Relaxed structures: SnWS3Se

In strained SnWS3Se, one Se atom in 4 was replaced by As or Bi. All runs used one cell of 24 atoms, in which the atoms and the lattice normal to the strained plane relaxed.

SnWS3Se (P3m1), under -1% of biaxial strain in the (0001) plane, relaxed in PBE+D3(BJ) (GPAW):
{"group": "P3m1", "cell": {"a": 3.362, "c": 12.119}, "sites": [["S", "1a", 0, 0, 0.1119], ["S", "1a", 0, 0, 0.3833], ["S", "1b", "1/3", "2/3", 0.8803], ["Se", "1b", "1/3", "2/3", 0.6199], ["Sn", "1b", "1/3", "2/3", 0.2471], ["W", "1a", 0, 0, 0.7576]]}

As substituting for Se in SnWS3Se (P3m1), under -1% of biaxial strain in the (0001) plane, 1 in 4, relaxed in PBE+D3(BJ) (GPAW):
{"group": "P3m1", "cell": {"a": 6.723, "c": 11.899}, "sites": [["As", "1a", 0, 0, 0.6138], ["S", "1a", 0, 0, 0.8799], ["S", "1c", "2/3", "1/3", 0.1099], ["S", "1c", "2/3", "1/3", 0.3857], ["S", "3d", 0.1656, 0.3313, 0.1106], ["S", "3d", 0.1674, 0.3348, 0.388], ["S", "3d", 0.501, 0.002, 0.8799], ["Se", "3d", 0.0003, 0.5001, 0.6172], ["Sn", "1a", 0, 0, 0.2508], ["Sn", "3d", 0.0008, 0.5004, 0.2478], ["W", "1c", "2/3", "1/3", 0.757], ["W", "3d", 0.1662, 0.3323, 0.7574]]}

Bi substituting for Se in SnWS3Se (P3m1), under -1% of biaxial strain in the (0001) plane, 1 in 4, relaxed in PBE+D3(BJ) (GPAW):
{"group": "P3m1", "cell": {"a": 6.723, "c": 12.045}, "sites": [["Bi", "1a", 0, 0, 0.5897], ["S", "1a", 0, 0, 0.8772], ["S", "1c", "2/3", "1/3", 0.1055], ["S", "1c", "2/3", "1/3", 0.3789], ["S", "3d", 0.1626, 0.3251, 0.11], ["S", "3d", 0.1711, 0.3423, 0.3849], ["S", "3d", 0.5009, 0.0019, 0.8851], ["Se", "3d", 0.5003, 0.0005, 0.6241], ["Sn", "1a", 0, 0, 0.2541], ["Sn", "3d", 0.0005, 0.5003, 0.2422], ["W", "1c", "2/3", "1/3", 0.7635], ["W", "3d", 0.1695, 0.3391, 0.764]]}
